SrTaBiO6 (P312)

This crystal was derived from SrTa2O6 (P-31m) by replacing 50% of the Ta by Nb in an ordered pattern, then replacing Nb by Bi.

The geometry is from HSE06 (VASP, 520 eV cutoff) under symmetry constraints. Single-point runs followed with mBJ (VASP). Values from r2SCAN (VASP) and the machine-learned potential MACE-MPA-0 follow a separate relaxation.

Computing times, on virtual CPUs of a shared Intel Xeon server
Method | k-points | One run
HSE06 (VASP) | 3×3×3 | 7.6 min on 8 CPUs
r2SCAN (VASP) | 6×6×5 | 2.9 min on 1 CPU
mBJ (VASP) | 6×6×5 | 3.5 min on 1 CPU
LMBJ (VASP) | 6×6×5 | 4.4 min on 1 CPU
DD-r2SCANH (VASP) | 3×3×3 | 4.5 min on 6 CPUs
HSE06+BSE (VASP) | 6×6×5 | 14 min on 16 CPUs
MACE-MPA-0 | n/a | under 1 s on 1 CPU
One run is the wall time to compute the 9-atom cell from scratch, at fixed geometry with those k-points, plus any analysis of its bands, orbitals and charges, which differs between methods. One run of DD-r2SCANH (VASP) leaves out the run for its permittivity. Semilocal runs correct the energies, forces and stresses of HSE06 (VASP) for a coarse k-mesh, and a single run's time leaves them out. The time of a method with +BSE in its name includes its semilocal bands and screening, but not the run whose gap it borrows.

Spin-orbit coupling is left out of the properties listed below, though the crystal holds Bi. The HSE06 k-mesh is coarse, which can put its gap about 0.05 eV off.

Property | HSE06 | r2SCAN | MACE-MPA-0 | mBJ
Band gap (eV) | 3.10 | 1.97 | n/a | 2.99
Formation energy (eV/atom) | −2.201 | −2.358 | −2.321 | n/a
Volume per atom (Å³) | 15.31 | 15.36 | 15.88 | n/a
Bulk modulus (GPa) | n/a | n/a | 77 | n/a
Harmonic-mean electron mass (m_e) | 0.513 | 0.505 | n/a | 0.766
Harmonic-mean hole mass (m_e) | 5.19 | 4.97 | n/a | 5.70
Highest TO phonon at Γ (cm⁻¹) | n/a | n/a | 675 | n/a

In HSE06 the gap is indirect; the conduction edge is mainly O p, Bi s and Ta d. Excitons were added by the Bethe-Salpeter equation (HSE06+BSE, in VASP), on r2SCAN bands moved rigidly to the gap of HSE06. In tests, such excitons' binding energies lay 10 to 90% above those of published calculations. The ions are held still. In a polar crystal their screening weakens the real binding, at times severalfold if it is well under 1 eV. The equation's k-mesh and limited bands can put its refractive index 5% off, or 10% near the absorption edge. HSE06's gap is often 1 to 3 eV too narrow in a wide-gap crystal, and about 1 eV in a thin film, which puts the excitons too low by as much, and an index up to 15% too high. In HSE06+BSE, the lowest direct exciton's binding energy is 0.64 eV, the lowest bright exciton's energy is 2.75 eV and the mean refractive index at 589 nm is 2.32. The binding energy counts from the smallest direct gap, and that exciton is dark or weak.

At 0 K, PBEsol in the program VASP finds no imaginary vibration at the zone centre.

The crystal is trigonal, P312 (No. 149), with a = 5.461 Å, c = 5.335 Å. Its sites are O 6l (0.3857, 0.0129, 0.290); Sr 1a (0, 0, 0); Bi 1d (1/3, 2/3, 1/2); Ta 1f (2/3, 1/3, 1/2). Sr has 6 O at 2.59 Å; Ta has 6 O at 2.00 Å; Bi has 6 O at 2.09 Å.